In2CuCrS4 (Amm2)

This crystal was modelled from In2CuMnS4 (I-42m) by rearranging the Mn and Cu atoms into a pattern of space group Amm2, then replacing Mn by Cr.

Method
The geometry is from PBEsol (VASP, 500 eV cutoff) under symmetry constraints. Single-point runs followed with the hybrid HSE06 (VASP). Values from the machine-learned potential MACE-MPA-0 follow a separate relaxation.

Computing times, on virtual CPUs of a shared Intel Xeon server
Method | k-points | One run
PBEsol (VASP) | 9×6×6 | not given
TASK (VASP) | 9×6×6 | not given
r2SCAN (GPAW) | 9×6×6 | 9.4 min on 8 CPUs
HSEsol (VASP) | 5×3×3 | not given
HSE06 (VASP) | 8×6×6 | not given
MACE-MPA-0 | n/a | under 1 s on 1 CPU
PBEsol+DMFT (w2dynamics) | 8×6×6 | not given
One run is the wall time to compute the 8-atom cell from scratch, at fixed geometry with those k-points, plus any analysis of its bands, orbitals and charges, which differs between methods. HSE06 (VASP) takes its exact exchange from every second k-point along each axis. DMFT's k-points and times are for primitive cells, which can have fewer atoms, and one run covers its bands and all the iterations of its loop.

The formation energy's elemental references include the S8 molecule. HSE06 tends to make a metal's bands too wide and its moments too large, so a GGA is often nearer to measurement. The density of states is a broadened average over interpolated bands, and can be 20% or more from the value at the Fermi level itself. The spins were started parallel, and another order may lie lower.

Properties
Property | PBEsol | HSE06 | MACE-MPA-0
Formation energy (eV/atom) | −0.376 | n/a | −0.395
Spin moment per atom (μB) | 0.59 | 0.62 | n/a
Volume per atom (Å³) | 21.90 | n/a | 23.31
Bulk modulus (GPa) | n/a | n/a | 50
Density of states at E_F (states/eV per atom) | 0.26 | 0.05 | n/a

It has no band gap in PBEsol, and the states at the Fermi level are mainly Cr d and S p. It has none in HSE06 either. r2SCAN in the program GPAW disagrees on the formation energy, giving −0.623 eV/atom. Dynamical mean-field theory (PBEsol+DMFT in w2dynamics; U = 4.5 eV and J = 0.7 eV on Cr d; a static U of 3 eV on S p) describes the paramagnet at 600 K. Such results depend on U and J, and some true Mott insulators stay metals. The paramagnet is a semimetal, or has a gap too narrow to survive at this temperature. It has unscreened d moments of up to 4.6 μB.

Stability
At 0 K, MACE-MPA-0 finds no imaginary vibration in a supercell of 16 atoms.

Structure
data_In2CuCrS4
_symmetry_space_group_name_H-M 'Amm2'
_symmetry_Int_Tables_number 38
_cell_length_a 3.965
_cell_length_b 7.986
_cell_length_c 11.067
_cell_angle_alpha 90
_cell_angle_beta 90
_cell_angle_gamma 90
loop_
_atom_site_label
_atom_site_fract_x
_atom_site_fract_y
_atom_site_fract_z
S1 0 0.2622 0.386
S2 0.5 0 0.6093
S3 0.5 0 0.1075
Cr1 0 0 0.4897
Cu1 0 0 0.0033
In1 0.5 0.2478 0.2472